Relaxed structures: Ti4N3

Hydrostatic pressure was applied to Ti4N3. The atoms and the lattice relaxed at each pressure.

Ti4N3 (I4/mmm), relaxed in PBEsol (VASP):
{"group": "I4/mmm", "cell": {"a": 4.182, "c": 8.45}, "sites": [["N", "2a", 0, 0, 0], ["N", "4d", 0, 0.5, 0.25], ["Ti", "4c", 0, 0.5, 0], ["Ti", "4e", 0, 0, 0.2348]]}

Ti4N3 (I4/mmm), relaxed in rev-vdW-DF2 (Quantum ESPRESSO):
{"group": "I4/mmm", "cell": {"a": 4.206, "c": 8.494}, "sites": [["N", "2a", 0, 0, 0], ["N", "4d", 0, 0.5, 0.25], ["Ti", "4c", 0, 0.5, 0], ["Ti", "4e", 0, 0, 0.2353]]}

Ti4N3 (I4/mmm), relaxed in LAK (VASP):
{"group": "I4/mmm", "cell": {"a": 4.249, "c": 8.601}, "sites": [["N", "2a", 0, 0, 0], ["N", "4d", 0, 0.5, 0.25], ["Ti", "4c", 0, 0.5, 0], ["Ti", "4e", 0, 0, 0.2357]]}

Ti4N3 (I4/mmm), relaxed in LDA (SIESTA):
{"group": "I4/mmm", "cell": {"a": 4.158, "c": 8.403}, "sites": [["N", "2a", 0, 0, 0], ["N", "4d", 0, 0.5, 0.25], ["Ti", "4c", 0, 0.5, 0], ["Ti", "4e", 0, 0, 0.2352]]}

Ti4N3 (I4/mmm), at 2.5 GPa, relaxed in r2SCAN (VASP):
{"group": "I4/mmm", "cell": {"a": 4.201, "c": 8.482}, "sites": [["N", "2a", 0, 0, 0], ["N", "4d", 0, 0.5, 0.25], ["Ti", "4c", 0, 0.5, 0], ["Ti", "4e", 0, 0, 0.2359]]}

Ti4N3 (I4/mmm), at 2.5 GPa, relaxed in PBEsol (VASP):
{"group": "I4/mmm", "cell": {"a": 4.169, "c": 8.419}, "sites": [["N", "2a", 0, 0, 0], ["N", "4d", 0, 0.5, 0.25], ["Ti", "4c", 0, 0.5, 0], ["Ti", "4e", 0, 0, 0.2353]]}

Ti4N3 (I4/mmm), at 5 GPa, relaxed in r2SCAN (VASP):
{"group": "I4/mmm", "cell": {"a": 4.188, "c": 8.453}, "sites": [["N", "2a", 0, 0, 0], ["N", "4d", 0, 0.5, 0.25], ["Ti", "4c", 0, 0.5, 0], ["Ti", "4e", 0, 0, 0.2363]]}

Ti4N3 (I4/mmm), at 5 GPa, relaxed in PBEsol (VASP):
{"group": "I4/mmm", "cell": {"a": 4.156, "c": 8.391}, "sites": [["N", "2a", 0, 0, 0], ["N", "4d", 0, 0.5, 0.25], ["Ti", "4c", 0, 0.5, 0], ["Ti", "4e", 0, 0, 0.2357]]}

Ti4N3 (I4/mmm), at 7.5 GPa, relaxed in r2SCAN (VASP):
{"group": "I4/mmm", "cell": {"a": 4.176, "c": 8.425}, "sites": [["N", "2a", 0, 0, 0], ["N", "4d", 0, 0.5, 0.25], ["Ti", "4c", 0, 0.5, 0], ["Ti", "4e", 0, 0, 0.2367]]}

Ti4N3 (I4/mmm), at 7.5 GPa, relaxed in PBEsol (VASP):
{"group": "I4/mmm", "cell": {"a": 4.144, "c": 8.363}, "sites": [["N", "2a", 0, 0, 0], ["N", "4d", 0, 0.5, 0.25], ["Ti", "4c", 0, 0.5, 0], ["Ti", "4e", 0, 0, 0.2361]]}

Ti4N3 (I4/mmm), at 10 GPa, relaxed in r2SCAN (VASP):
{"group": "I4/mmm", "cell": {"a": 4.164, "c": 8.398}, "sites": [["N", "2a", 0, 0, 0], ["N", "4d", 0, 0.5, 0.25], ["Ti", "4c", 0, 0.5, 0], ["Ti", "4e", 0, 0, 0.2371]]}

Ti4N3 (I4/mmm), at 10 GPa, relaxed in PBEsol (VASP):
{"group": "I4/mmm", "cell": {"a": 4.132, "c": 8.337}, "sites": [["N", "2a", 0, 0, 0], ["N", "4d", 0, 0.5, 0.25], ["Ti", "4c", 0, 0.5, 0], ["Ti", "4e", 0, 0, 0.2365]]}

Ti4N3 (I4/mmm), at 10 GPa, relaxed in rev-vdW-DF2 (Quantum ESPRESSO):
{"group": "I4/mmm", "cell": {"a": 4.154, "c": 8.376}, "sites": [["N", "2a", 0, 0, 0], ["N", "4d", 0, 0.5, 0.25], ["Ti", "4c", 0, 0.5, 0], ["Ti", "4e", 0, 0, 0.2371]]}

Ti4N3 (I4/mmm), at 10 GPa, relaxed in LAK (VASP):
{"group": "I4/mmm", "cell": {"a": 4.196, "c": 8.48}, "sites": [["N", "2a", 0, 0, 0], ["N", "4d", 0, 0.5, 0.25], ["Ti", "4c", 0, 0.5, 0], ["Ti", "4e", 0, 0, 0.2376]]}

Ti4N3 (I4/mmm), at 10 GPa, relaxed in LDA (SIESTA):
{"group": "I4/mmm", "cell": {"a": 4.111, "c": 8.295}, "sites": [["N", "2a", 0, 0, 0], ["N", "4d", 0, 0.5, 0.25], ["Ti", "4c", 0, 0.5, 0], ["Ti", "4e", 0, 0, 0.2368]]}
